Relaxed structures: CdHgTe2

In CdHgTe2, one Te atom in 14 (next to 3 Cd and 1 Hg) was replaced by Cl or Sb. All runs used one cell of 28 atoms, in which the atoms and the lattice relaxed.

Cl substituting for Te (next to 3 Cd and 1 Hg) in CdHgTe2 (R3m), 1 in 14, relaxed in PBE (Quantum ESPRESSO):
{"group": "R3", "cell": {"a": 12.441, "c": 23.274}, "sites": [["Cd", "3a", 0, 0, 0.858], ["Cd", "9b", 0.0465, 0.8064, 0.5272], ["Cd", "9b", 0.1441, 0.4252, 0.8568], ["Cl", "3a", 0, 0, 0.5008], ["Hg", "3a", 0, 0, 0.3268], ["Hg", "9b", 0.0416, 0.8066, 0.0241], ["Hg", "9b", 0.1462, 0.4263, 0.3581], ["Te", "3a", 0, 0, 0.9817], ["Te", "9b", 0.0505, 0.8142, 0.6493], ["Te", "9b", 0.0523, 0.8114, 0.149], ["Te", "9b", 0.139, 0.421, 0.9806], ["Te", "9b", 0.1436, 0.4258, 0.4825]]}

Sb substituting for Te (next to 3 Cd and 1 Hg) in CdHgTe2 (R3m), 1 in 14, spin-polarized, relaxed in PBE (Quantum ESPRESSO):
{"group": "R3", "cell": {"a": 12.419, "c": 23.005}, "sites": [["Cd", "3a", 0, 0, 0.8566], ["Cd", "9b", 0.0475, 0.8112, 0.523], ["Cd", "9b", 0.1412, 0.4276, 0.8562], ["Hg", "3a", 0, 0, 0.3696], ["Hg", "9b", 0.0539, 0.8129, 0.0237], ["Hg", "9b", 0.1423, 0.4288, 0.3556], ["Sb", "3a", 0, 0, 0.4882], ["Te", "3a", 0, 0, 0.9813], ["Te", "9b", 0.0467, 0.8093, 0.1488], ["Te", "9b", 0.0481, 0.807, 0.6484], ["Te", "9b", 0.1438, 0.4292, 0.4815], ["Te", "9b", 0.145, 0.4331, 0.9809]]}
